Relaxed structures: RuFe2Ni

Films of RuFe2Ni with (110) faces were cut to different thicknesses. Each has the bulk's composition, and bare surfaces. The in-plane lattice was held at the bulk's, and all atoms relaxed.

The (110) surface of RuFe2Ni (P4/mmm), 4.2 Å film, spin-polarized, relaxed in PBE (VASP):
8
Lattice="5.5634 0 0 0 4.2103 0 0 0 15.1044" pbc="T T F"
Fe 1.417 2.105 6.384
Fe 4.147 2.105 6.384
Ru 0 0 6.672
Ni 2.782 0 6.703
Ru 0 2.105 8.432
Ni 2.782 2.105 8.402
Fe 1.417 0 8.72
Fe 4.147 0 8.72

The (110) surface of RuFe2Ni (P4/mmm), 6.3 Å film, spin-polarized, relaxed in PBE (VASP):
12
Lattice="5.5634 0 0 0 4.2103 0 0 0 17.2088" pbc="T T F"
Fe 1.413 2.105 6.438
Fe 4.15 2.105 6.438
Ru 0 0 6.591
Ni 2.782 0 6.615
Fe 1.433 0 8.604
Fe 4.13 0 8.604
Ru 0 2.105 8.604
Ni 2.782 2.105 8.604
Ru 0 0 10.618
Ni 2.782 0 10.594
Fe 1.413 2.105 10.771
Fe 4.15 2.105 10.771

The (110) surface of RuFe2Ni (P4/mmm), 8.4 Å film, spin-polarized, relaxed in PBE (VASP):
16
Lattice="5.5634 0 0 0 4.2103 0 0 0 19.3133" pbc="T T F"
Fe 1.388 2.105 6.35
Fe 4.175 2.105 6.35
Ru 0 0 6.719
Ni 2.782 0 6.653
Ni 2.782 2.105 8.335
Ru 0 2.105 8.52
Fe 1.506 0 8.742
Fe 4.058 0 8.742
Fe 1.506 2.105 10.572
Fe 4.058 2.105 10.572
Ru 0 0 10.793
Ni 2.782 0 10.978
Ru 0 2.105 12.594
Ni 2.782 2.105 12.661
Fe 1.388 0 12.963
Fe 4.175 0 12.963
